Relaxed structures: HfSSe

In a sheet of HfSSe, a fraction x of the Se atoms was replaced by Te. Every composition used one cell of 12 atoms with 4 of these sites, and the atoms and the in-plane lattice relaxed.

A sheet of Hf4S4TeSe3, relaxed in PBEsol:
12
Lattice="7.3553 0 0 -3.6776 6.3699 0 0 0 16.0684" pbc="T T F"
Te 0 2.123 6.264
Se 3.678 2.11 6.568
Se -1.827 5.315 6.568
Se 1.827 5.315 6.568
Hf 3.678 0 8.181
Hf 1.857 3.195 8.181
Hf 5.499 3.195 8.181
Hf 3.678 6.349 8.181
S 1.823 1.071 9.545
S 5.533 1.071 9.545
S 0 4.228 9.545
S 3.678 4.247 9.554

A sheet of Hf2S2TeSe, relaxed in PBEsol:
12
Lattice="7.3866 0.0133 0 -3.6818 6.3771 0 0 0 16.1018" pbc="T T F"
Te 3.707 2.14 6.31
Te 1.866 5.329 6.31
Se -0.001 2.125 6.616
Se -1.842 5.314 6.616
Hf 0.022 0.013 8.227
Hf -1.819 3.201 8.227
Hf 1.828 3.181 8.235
Hf -0.013 6.369 8.235
S 1.861 1.074 9.595
S 5.527 1.065 9.562
S 0.02 4.263 9.595
S 3.686 4.254 9.562

A sheet of Hf4S4Te3Se, relaxed in PBEsol:
12
Lattice="7.413 0 0 -3.7065 6.4198 0 0 0 16.1352" pbc="T T F"
Te -0.005 2.137 6.364
Te 3.712 2.137 6.364
Te 1.853 5.356 6.364
Se -1.853 5.35 6.662
Hf -1.853 3.239 8.277
Hf 1.853 3.21 8.286
Hf -3.681 6.405 8.277
Hf -0.025 6.405 8.277
S 1.853 1.084 9.617
S 5.56 1.07 9.574
S 0.012 4.273 9.617
S 3.694 4.273 9.617
